Computed properties of CsK4ClI4 (Immm)

CsK4ClI4 was built from Rb5ClI4 (Immm) by replacing Rb by Cs, then replacing 80% of the Cs by K in an ordered pattern.

Method
The geometry is from HSE06 (our DFT code, 420 eV cutoff) under symmetry constraints. Values from r2SCAN (our DFT code) and the machine-learned potential MACE-MPA-0 follow a separate relaxation.

Computing times, on virtual CPUs of a shared Intel Xeon server
Method | k-points | One run
HSE06 (our DFT code) | 3×3×3 | 82 s on 2 CPUs
r2SCAN (our DFT code) | 5×5×5 | 2.6 min on 1 CPU
SCAN+rVV10 (VASP) | 5×5×5 | not given
revTPSS (VASP) | 5×5×5 | not given
MACE-MPA-0 | n/a | under 1 s on 1 CPU
One run is the wall time to compute the 10-atom cell from scratch, at fixed geometry with those k-points, plus any analysis of its bands, orbitals and charges, which differs between methods. Semilocal runs correct the energies, forces and stresses of HSE06 (our DFT code) for a coarse k-mesh, and a single run's time leaves them out.

Spin-orbit coupling is left out of the properties listed below, though the crystal holds I. The formation energy's elemental references include the I2 molecule. The HSE06 k-mesh is coarse, which can put its gap about 0.05 eV off.

Structure
data_CsK4ClI4
_symmetry_space_group_name_H-M 'Immm'
_symmetry_Int_Tables_number 71
_cell_length_a 5.037
_cell_length_b 7.096
_cell_length_c 25.341
_cell_angle_alpha 90
_cell_angle_beta 90
_cell_angle_gamma 90
loop_
_atom_site_label
_atom_site_fract_x
_atom_site_fract_y
_atom_site_fract_z
Cl1 0 0.5 0
Cs1 0 0 0
K1 0 0 0.2072
K2 0 0 0.4089
I1 0.5 0 0.1095
I2 0 0.5 0.1934

Cs has 2 Cl at 3.55 and 4 I at 3.75 Å.

Stability
At 0 K, HSE06 finds no imaginary vibration at the zone centre. Its HSE06 energy of mixing from Cs5ClI4 and K5ClI4 in the Immm structure is +9 meV/atom.

Properties
Property | Method and value
Band gap (eV) | HSE06 gives 4.78, r2SCAN gives 4.39
Formation energy (eV/atom) | HSE06 gives −1.759, r2SCAN gives −1.895, MACE-MPA-0 gives −1.698
Volume per atom (Å³) | HSE06 gives 45.28, r2SCAN gives 44.35, MACE-MPA-0 gives 45.62
Bulk modulus (GPa) | MACE-MPA-0 gives 11
Harmonic-mean electron mass (m_e) | r2SCAN gives 0.386
Harmonic-mean hole mass (m_e) | r2SCAN gives 1.21

In HSE06 the gap is direct.